Orthorhombic GaAlSe3 from first principles

This crystal was derived from GaAlO3 (Pmn21; itself made from Al2O3 by substitution) by replacing O by Se.

How was it computed?
Structure relaxed by PBEsol in the program VASP. Also run on that structure: the hybrid HSE06@PBE (GPAW). Relaxed separately: the machine-learned potential MACE-MPA-0+D3(BJ).

Computing times, on virtual CPUs of a shared server
Method | k-points | One run
PBEsol (VASP) | 7×5×2 | not given
r2SCAN (GPAW) | 7×5×2 | 6.9 min on 2 CPUs
HSE06@PBE (GPAW) | 4×3×1 | 55 s on 4 CPUs
MACE-MPA-0+D3(BJ) | n/a | under 1 s on 1 CPU
One run is the wall time to compute the 10-atom cell from scratch, at fixed geometry with those k-points, plus any analysis of its bands, orbitals and charges, which differs between methods.

An atom moved by 1.2 Å as the cell relaxed, so its bonds may not be those that it was built with. A machine-learned potential finds that this structure, once disturbed, distorts and gains at least 25 meV per atom.

What does the calculation predict?
Property | Method and value
Band gap (eV) | PBEsol gives 0.54, HSE06@PBE gives 1.49
Formation energy (eV/atom) | PBEsol gives −0.551, MACE-MPA-0+D3(BJ) gives −0.585
Volume per atom (Å³) | PBEsol gives 25.94, MACE-MPA-0+D3(BJ) gives 25.85
Harmonic-mean electron mass (m_e) | PBEsol gives 0.177

In PBEsol the gap is direct; the valence edge is mainly Se p; the conduction edge is mainly Se p and Ga s. Local-orbital PBE in the program CP2K disagrees on the volume per atom, giving 27.79 Å³.

What is known of its stability?
At 0 K, PBEsol finds it unstable, with imaginary vibration at the zone centre (down to 53i cm⁻¹).

Where are the atoms?
The crystal is orthorhombic (Pmn21). Its primitive cell in POSCAR format:
GaAlSe3
1.0
-3.8492 0 0
0 -5.692 0
0 0 11.8378
Se Al Ga
6 2 2
Direct
0.5 0.3011 0.1557
0 0.8659 0.0242
0 0.6989 0.6557
0 0.8031 0.3317
0.5 0.1969 0.8317
0.5 0.1341 0.5242
0.5 0.073 0.3292
0 0.927 0.8292
0.5 0.4312 0.6592
0 0.5688 0.1592